Relaxed structures from a DFT study of Y on Zr's site in ZrO2 (Pca21)

They can include metastable forms and reference structures, such as a clean host or a free molecule. Learned potentials proposed many of the starting structures, and made any amorphous part.

A periodic cell (O64YZr31, charge -1), relaxed in HSE06:
96
Lattice="10.5722 0 0 5.2861 -10.1442 0 5.2861 0 -10.1948" pbc="T T T"
Zr 16.018 -8.954 -10.191
Y 10.703 -8.939 -10.168
Zr 16.026 -3.885 -10.183
Zr 13.37 -1.195 -10.18
O 14.649 -9.972 -8.915
O 19.86 -10.044 -8.854
O 17.295 -5.251 -8.91
O 12.007 -5.25 -8.924
O 9.36 -4.898 -8.921
O 14.659 -4.907 -8.915
O 6.748 -0.218 -8.862
O 11.981 -0.19 -8.921
O 16.587 -7.95 -8.375
O 8.674 -7.303 -8.413
O 13.95 -7.286 -8.391
O 5.997 -2.884 -8.366
O 11.287 -2.878 -8.378
O 13.933 -2.252 -8.38
O 8.653 -2.217 -8.378
O 11.337 -7.916 -8.234
Zr 18.341 -8.979 -7.655
Zr 10.399 -1.192 -7.652
Zr 13.046 -8.96 -7.626
Zr 10.404 -6.258 -7.633
Zr 15.698 -6.266 -7.65
Zr 7.761 -3.887 -7.645
Zr 13.048 -3.902 -7.642
Zr 5.116 -1.192 -7.632
O 14.426 -9.982 -6.363
O 11.778 -5.252 -6.36
O 6.488 -5.249 -6.367
O 9.129 -4.898 -6.365
O 14.423 -4.904 -6.372
O 11.78 -0.181 -6.38
O 9.135 -9.967 -6.341
O 6.485 -0.182 -6.34
O 12.528 -7.969 -5.767
O 7.221 -7.944 -5.841
O 9.861 -7.266 -5.815
O 15.147 -7.275 -5.841
O 7.213 -2.869 -5.833
O 12.502 -2.876 -5.824
O 4.567 -2.208 -5.824
O 9.858 -2.208 -5.834
Zr 10.738 -8.954 -5.085
Zr 16.03 -8.959 -5.102
Zr 8.095 -6.266 -5.088
Zr 13.386 -6.263 -5.087
Zr 5.456 -3.888 -5.094
Zr 10.737 -3.884 -5.089
Zr 8.096 -1.189 -5.085
Zr 13.381 -1.188 -5.088
O 9.375 -9.976 -3.811
O 14.663 -9.968 -3.825
O 6.737 -5.231 -3.826
O 12.011 -5.244 -3.817
O 9.373 -4.897 -3.82
O 14.652 -4.892 -3.828
O 6.73 -0.177 -3.805
O 12.009 -0.161 -3.848
O 6.002 -7.933 -3.3
O 11.282 -7.947 -3.267
O 8.659 -7.274 -3.297
O 13.925 -7.271 -3.293
O 5.998 -2.863 -3.287
O 11.284 -2.865 -3.284
O 3.354 -2.192 -3.274
O 8.647 -2.212 -3.298
Zr 7.763 -8.958 -2.542
Zr 13.052 -8.959 -2.54
Zr 5.114 -6.25 -2.543
Zr 10.409 -6.259 -2.544
Zr 7.763 -3.881 -2.546
Zr 13.043 -3.871 -2.543
Zr 5.125 -1.18 -2.534
Zr 10.412 -1.178 -2.533
O 14.363 -10.037 -1.308
O 9.15 -9.946 -1.265
O 6.488 -5.218 -1.281
O 11.782 -5.244 -1.274
O 9.135 -4.892 -1.276
O 3.844 -4.82 -1.28
O 1.278 -0.245 -1.321
O 6.473 -0.167 -1.265
O 7.272 -7.887 -0.801
O 4.52 -7.146 -0.8
O 12.508 -7.951 -0.728
O 9.892 -7.25 -0.727
O 1.929 -2.884 -0.711
O 7.203 -2.866 -0.742
O 4.572 -2.179 -0.723
O 9.86 -2.212 -0.728
Zr 8.101 -6.26 -0.005
Zr 13.391 -6.242 -0.019
Zr 5.44 -3.88 -0.003
Zr 2.793 -1.169 -0.002

A periodic cell (O64YZr31, net moment 1 μB), relaxed in HSE06:
96
Lattice="10.5722 0 0 5.2861 -10.1442 0 5.2861 0 -10.1948" pbc="T T T"
Zr 16.022 -3.891 -10.185
Zr 13.369 -1.197 -10.182
O 14.66 -9.973 -8.895
O 19.879 -10.027 -8.853
O 17.296 -5.258 -8.902
O 11.977 -5.248 -8.926
O 9.329 -4.856 -8.921
O 14.645 -4.939 -8.917
O 6.738 -0.194 -8.861
O 11.992 -0.18 -8.918
O 16.563 -7.929 -8.376
O 8.761 -7.326 -8.425
O 13.799 -7.327 -8.404
O 5.985 -2.885 -8.37
O 11.284 -2.884 -8.381
O 13.93 -2.251 -8.384
O 8.64 -2.192 -8.36
O 11.461 -7.815 -8.288
Zr 7.738 -3.86 -7.65
Zr 13.104 -9.07 -7.578
Zr 18.341 -8.98 -7.65
Zr 15.705 -6.24 -7.628
Zr 10.354 -6.13 -7.613
Zr 13.049 -3.902 -7.64
Zr 5.106 -1.196 -7.63
Zr 10.42 -1.209 -7.643
O 6.472 -5.247 -6.37
O 11.769 -5.239 -6.352
O 9.117 -4.891 -6.368
O 14.413 -4.913 -6.372
O 11.787 -0.174 -6.381
O 9.133 -9.963 -6.342
O 14.443 -10.013 -6.337
O 6.483 -0.179 -6.346
O 7.221 -7.933 -5.855
O 9.871 -7.266 -5.857
O 15.134 -7.296 -5.868
O 12.528 -7.989 -5.768
O 7.208 -2.873 -5.827
O 12.505 -2.87 -5.83
O 4.565 -2.208 -5.83
O 9.864 -2.218 -5.827
Zr 16.037 -8.96 -5.094
Zr 10.739 -8.944 -5.076
Zr 8.097 -6.275 -5.078
Zr 13.378 -6.28 -5.088
Zr 5.443 -3.884 -5.085
Zr 10.748 -3.871 -5.064
Zr 8.099 -1.215 -5.058
Zr 13.384 -1.187 -5.085
O 9.38 -9.977 -3.807
O 14.668 -9.972 -3.815
O 6.74 -5.234 -3.832
O 12.019 -5.249 -3.809
O 9.379 -4.903 -3.82
O 14.655 -4.901 -3.828
O 6.732 -0.181 -3.804
O 12.014 -0.164 -3.845
O 6.013 -7.933 -3.317
O 11.286 -7.946 -3.265
O 8.675 -7.283 -3.314
O 13.935 -7.28 -3.303
O 6.002 -2.864 -3.286
O 11.295 -2.867 -3.276
O 3.362 -2.197 -3.275
O 8.658 -2.218 -3.292
Zr 7.775 -8.965 -2.55
Zr 5.118 -6.257 -2.551
Zr 7.764 -3.886 -2.553
Zr 13.054 -8.961 -2.546
Zr 10.419 -6.257 -2.541
Zr 13.055 -3.874 -2.539
Zr 5.13 -1.176 -2.533
Zr 10.421 -1.182 -2.534
O 14.373 -10.034 -1.304
O 9.154 -9.939 -1.256
O 6.495 -5.218 -1.287
O 11.789 -5.249 -1.267
O 9.137 -4.887 -1.281
O 3.853 -4.821 -1.277
O 1.285 -0.249 -1.321
O 6.481 -0.166 -1.264
O 7.246 -7.877 -0.837
O 4.516 -7.153 -0.811
O 12.505 -7.947 -0.725
O 9.869 -7.247 -0.716
O 1.93 -2.887 -0.702
O 7.202 -2.864 -0.745
O 4.569 -2.171 -0.718
O 9.862 -2.21 -0.723
Y 5.413 -8.953 -0.026
Zr 10.733 -8.95 -0.002
Zr 8.071 -6.247 -0.042
Zr 13.392 -6.241 -0.028
Zr 5.442 -3.869 -0.017
Zr 2.798 -1.173 -0.001

A periodic cell (O64YZr31, charge +1), relaxed in DD-RSH-CAM:
96
Lattice="10.5722 0 0 5.2861 -10.1442 0 5.2861 0 -10.1948" pbc="T T T"
Zr 15.996 -8.948 -10.176
Zr 10.717 -3.883 -10.173
Zr 16.001 -3.821 -10.16
Zr 8.082 -1.183 -10.182
Zr 13.328 -1.204 -10.152
Zr 18.505 -6.187 -10.093
Zr 13.441 -6.125 -10.134
Y 10.649 -9.127 -10.007
O 14.679 -9.988 -8.914
O 12.006 -5.233 -8.91
O 17.284 -5.201 -8.862
O 9.35 -4.922 -8.91
O 14.673 -4.929 -8.901
O 11.984 -0.153 -8.915
O 19.833 -10.13 -8.766
O 6.777 -0.22 -8.842
O 8.775 -7.408 -8.604
O 16.638 -7.867 -8.47
O 13.962 -7.314 -8.448
O 6.005 -2.863 -8.363
O 11.292 -2.854 -8.423
O 13.939 -2.317 -8.408
O 8.668 -2.232 -8.409
O 11.361 -7.926 -8.215
Zr 18.337 -8.986 -7.641
Zr 13.051 -8.943 -7.589
Zr 10.402 -6.275 -7.618
Zr 15.682 -6.283 -7.599
Zr 13.022 -3.89 -7.593
Zr 7.778 -3.849 -7.594
Zr 5.112 -1.24 -7.555
Zr 10.393 -1.207 -7.633
O 6.446 -5.224 -6.352
O 9.085 -4.941 -6.35
O 14.372 -4.939 -6.356
O 11.75 -0.164 -6.384
O 9.094 -9.99 -6.294
O 14.401 -10.008 -6.35
O 11.723 -5.25 -6.327
O 6.455 -0.165 -6.319
O 17.755 -7.9 -5.945
O 9.813 -7.311 -5.874
O 15.104 -7.31 -5.873
O 7.176 -2.827 -5.855
O 9.819 -2.25 -5.86
O 12.513 -7.953 -5.758
O 12.454 -2.859 -5.846
O 4.514 -2.241 -5.838
Zr 10.726 -8.952 -5.074
Zr 16.014 -8.96 -5.11
Zr 8.086 -6.302 -5.087
Zr 5.444 -3.873 -5.099
Zr 8.085 -1.179 -5.062
Zr 13.355 -1.216 -5.073
Zr 13.363 -6.271 -5.04
Zr 10.715 -3.88 -5.05
O 12.016 -0.157 -3.854
O 9.365 -9.989 -3.782
O 14.682 -9.972 -3.807
O 6.741 -5.21 -3.835
O 12.036 -5.23 -3.77
O 9.379 -4.925 -3.798
O 14.668 -4.864 -3.824
O 6.729 -0.159 -3.795
O 6.098 -7.89 -3.436
O 11.306 -7.901 -3.298
O 8.672 -7.321 -3.33
O 14.03 -7.29 -3.262
O 11.311 -2.853 -3.273
O 6.021 -2.829 -3.329
O 3.352 -2.22 -3.283
O 8.678 -2.204 -3.309
Zr 5.237 -6.188 -2.679
Zr 7.771 -9.022 -2.62
Zr 13.048 -8.944 -2.551
Zr 10.39 -6.266 -2.532
Zr 13.058 -3.891 -2.496
Zr 7.767 -3.837 -2.539
Zr 5.124 -1.197 -2.523
Zr 10.408 -1.178 -2.517
O 14.329 -10.011 -1.262
O 3.831 -5.139 -1.256
O 6.497 -5.091 -1.322
O 1.268 -0.201 -1.311
O 6.421 -0.117 -1.257
O 9.089 -9.944 -1.239
O 11.701 -5.223 -1.224
O 9.127 -4.842 -1.244
O 6.927 -7.681 -0.869
O 5.53 -7.3 -0.894
O 12.557 -7.879 -0.787
O 9.731 -7.308 -0.78
O 7.178 -2.803 -0.776
O 4.523 -2.261 -0.788
O 1.932 -2.901 -0.708
O 9.858 -2.17 -0.726

A periodic cell (O64YZr31, charge -1), relaxed in DD-RSH-CAM:
96
Lattice="10.5722 0 0 5.2861 -10.1442 0 5.2861 0 -10.1948" pbc="T T T"
Y 10.695 -8.93 -10.152
Zr 16.013 -8.949 -10.177
Zr 13.387 -6.263 -10.183
Zr 10.72 -3.872 -10.182
Zr 16.023 -3.881 -10.166
Zr 8.077 -1.175 -10.184
Zr 13.363 -1.206 -10.163
O 14.672 -9.99 -8.908
O 12.035 -5.229 -8.918
O 17.324 -5.232 -8.901
O 9.386 -4.921 -8.913
O 14.688 -4.929 -8.908
O 6.768 -0.197 -8.854
O 12.005 -0.172 -8.914
O 19.878 -10.066 -8.838
O 16.604 -7.928 -8.401
O 8.694 -7.333 -8.44
O 13.969 -7.31 -8.417
O 6.012 -2.861 -8.39
O 11.302 -2.854 -8.402
O 13.95 -2.278 -8.405
O 8.665 -2.238 -8.404
O 11.36 -7.888 -8.257
Zr 13.05 -8.951 -7.608
Zr 18.341 -8.977 -7.641
Zr 10.408 -6.262 -7.617
Zr 15.704 -6.273 -7.634
Zr 7.766 -3.879 -7.63
Zr 13.051 -3.896 -7.627
Zr 5.12 -1.202 -7.611
Zr 10.399 -1.198 -7.638
O 14.399 -10.002 -6.353
O 6.462 -5.229 -6.358
O 11.75 -5.232 -6.351
O 9.1 -4.919 -6.356
O 14.395 -4.925 -6.365
O 11.753 -0.161 -6.375
O 9.108 -9.986 -6.329
O 6.458 -0.161 -6.331
O 7.206 -7.921 -5.866
O 15.132 -7.3 -5.865
O 7.197 -2.845 -5.856
O 9.842 -2.231 -5.858
O 12.51 -7.947 -5.789
O 9.846 -7.29 -5.84
O 12.485 -2.853 -5.848
O 4.549 -2.231 -5.845
Zr 16.027 -8.955 -5.088
Zr 10.736 -8.949 -5.068
Zr 8.094 -6.274 -5.075
Zr 13.383 -6.269 -5.073
Zr 5.452 -3.882 -5.081
Zr 10.733 -3.877 -5.074
Zr 8.094 -1.194 -5.072
Zr 13.376 -1.194 -5.072
O 9.403 -9.996 -3.8
O 14.691 -9.989 -3.813
O 6.765 -5.21 -3.821
O 12.039 -5.223 -3.808
O 9.401 -4.917 -3.811
O 14.68 -4.912 -3.821
O 6.758 -0.157 -3.796
O 12.038 -0.139 -3.842
O 6.02 -7.91 -3.325
O 11.299 -7.924 -3.289
O 8.676 -7.297 -3.319
O 13.943 -7.296 -3.32
O 6.013 -2.841 -3.311
O 11.3 -2.841 -3.306
O 3.369 -2.214 -3.295
O 8.662 -2.235 -3.319
Zr 7.768 -8.953 -2.53
Zr 13.054 -8.951 -2.526
Zr 5.118 -6.257 -2.53
Zr 10.415 -6.264 -2.531
Zr 7.766 -3.875 -2.531
Zr 13.047 -3.865 -2.526
Zr 5.13 -1.186 -2.519
Zr 10.418 -1.185 -2.518
O 14.343 -10.053 -1.294
O 9.124 -9.962 -1.254
O 6.458 -5.197 -1.274
O 11.757 -5.227 -1.263
O 9.109 -4.912 -1.268
O 3.818 -4.838 -1.268
O 1.257 -0.227 -1.311
O 6.449 -0.145 -1.258
O 7.248 -7.86 -0.826
O 12.492 -7.93 -0.75
O 9.873 -7.274 -0.752
O 4.496 -7.171 -0.827
O 7.186 -2.843 -0.766
O 1.911 -2.862 -0.735
O 4.556 -2.199 -0.747
O 9.844 -2.234 -0.75
Zr 13.39 -6.25 -0.006

A periodic cell (O64YZr31, net moment 1 μB), relaxed in DD-RSH-CAM:
96
Lattice="10.5722 0 0 5.2861 -10.1442 0 5.2861 0 -10.1948" pbc="T T T"
Zr 16.026 -8.951 -10.184
Zr 16.016 -3.888 -10.173
Zr 8.079 -1.179 -10.179
Zr 13.369 -1.206 -10.165
O 14.692 -9.989 -8.886
O 11.984 -5.251 -8.908
O 17.31 -5.236 -8.897
O 14.664 -4.953 -8.907
O 9.341 -4.864 -8.913
O 6.767 -0.163 -8.859
O 12.019 -0.168 -8.911
O 19.903 -10.042 -8.84
O 16.588 -7.91 -8.404
O 8.763 -7.337 -8.446
O 13.835 -7.337 -8.425
O 6.002 -2.857 -8.397
O 11.298 -2.866 -8.407
O 13.944 -2.274 -8.406
O 8.653 -2.21 -8.382
O 11.418 -7.815 -8.298
Zr 13.125 -9.043 -7.57
Zr 18.345 -8.973 -7.639
Zr 15.704 -6.254 -7.618
Zr 10.331 -6.115 -7.587
Zr 7.732 -3.851 -7.641
Zr 13.049 -3.896 -7.625
Zr 5.114 -1.197 -7.615
Zr 10.424 -1.216 -7.628
O 6.439 -5.224 -6.362
O 9.085 -4.912 -6.363
O 14.379 -4.935 -6.362
O 11.765 -0.155 -6.376
O 9.114 -9.977 -6.333
O 14.422 -10.028 -6.33
O 11.737 -5.213 -6.34
O 6.458 -0.15 -6.344
O 7.207 -7.912 -5.876
O 9.853 -7.288 -5.877
O 15.116 -7.323 -5.894
O 7.19 -2.846 -5.853
O 12.489 -2.843 -5.855
O 4.553 -2.229 -5.852
O 12.513 -7.96 -5.794
O 9.85 -2.239 -5.846
Zr 16.037 -8.957 -5.08
Zr 10.742 -8.937 -5.063
Zr 8.089 -6.284 -5.062
Zr 13.376 -6.285 -5.067
Zr 5.442 -3.879 -5.07
Zr 13.386 -1.191 -5.074
Zr 10.747 -3.86 -5.044
Zr 8.095 -1.217 -5.049
O 9.408 -9.995 -3.795
O 14.697 -9.995 -3.808
O 6.769 -5.214 -3.822
O 12.047 -5.227 -3.796
O 9.408 -4.925 -3.814
O 14.685 -4.92 -3.816
O 6.76 -0.161 -3.798
O 12.044 -0.142 -3.844
O 6.034 -7.91 -3.338
O 11.309 -7.921 -3.29
O 8.689 -7.308 -3.334
O 13.955 -7.307 -3.328
O 6.025 -2.842 -3.307
O 11.315 -2.842 -3.297
O 3.38 -2.219 -3.3
O 8.678 -2.244 -3.32
Zr 7.782 -8.962 -2.536
Zr 13.059 -8.956 -2.532
Zr 5.123 -6.266 -2.538
Zr 10.421 -6.263 -2.525
Zr 7.772 -3.883 -2.534
Zr 13.064 -3.866 -2.52
Zr 5.136 -1.186 -2.521
Zr 10.421 -1.189 -2.517
O 14.356 -10.048 -1.292
O 6.47 -5.202 -1.277
O 11.765 -5.231 -1.26
O 9.117 -4.907 -1.272
O 3.834 -4.843 -1.263
O 1.267 -0.238 -1.319
O 6.46 -0.152 -1.26
O 9.132 -9.957 -1.242
O 7.225 -7.858 -0.849
O 12.49 -7.927 -0.752
O 4.491 -7.18 -0.837
O 7.186 -2.845 -0.765
O 9.857 -7.278 -0.743
O 1.914 -2.869 -0.724
O 4.553 -2.193 -0.743
O 9.847 -2.232 -0.747
Y 5.406 -8.963 -0.03
Zr 8.079 -6.259 -0.017
Zr 13.383 -6.247 -0.014
Zr 5.438 -3.864 -0.007
